Relaxed structures: TaS2

The crystal structure of TaS2 was changed from trigonal prismatic (2H) to R3m (form 1), R3m (form 2), octahedral (1T) or R-3m. The composition was held, and the atoms and the lattice relaxed within each structure's symmetry.

TaS2 (P63/mmc), relaxed in PBE+D3(BJ) (VASP):
{"group": "P6_3/mmc", "cell": {"a": 3.3, "c": 11.731}, "sites": [["S", "4f", "1/3", "2/3", 0.1164], ["Ta", "2b", 0, 0, 0.25]]}

TaS2 (R3m), started as R3m (form 1), relaxed in PBE+D3(BJ) (VASP):
{"group": "R3m", "cell": {"a": 3.3, "c": 17.861}, "sites": [["S", "3a", 0, 0, 0.4121], ["S", "3a", 0, 0, 0.5876], ["Ta", "3a", 0, 0, 0.8333]]}

TaS2 (R3m), started as R3m (form 2), relaxed in PBE+D3(BJ) (VASP):
{"group": "R3m", "cell": {"a": 3.316, "c": 34.882}, "sites": [["S", "3a", 0, 0, 0.372], ["S", "3a", 0, 0, 0.5392], ["S", "3a", 0, 0, 0.6285], ["S", "3a", 0, 0, 0.7941], ["Ta", "3a", 0, 0, 0.083], ["Ta", "3a", 0, 0, 0.9173]]}

TaS2 (P-3m1), relaxed in PBE+D3(BJ) (VASP):
{"group": "P-3m1", "cell": {"a": 3.327, "c": 5.783}, "sites": [["S", "2d", "1/3", "2/3", 0.2674], ["Ta", "1a", 0, 0, 0]]}
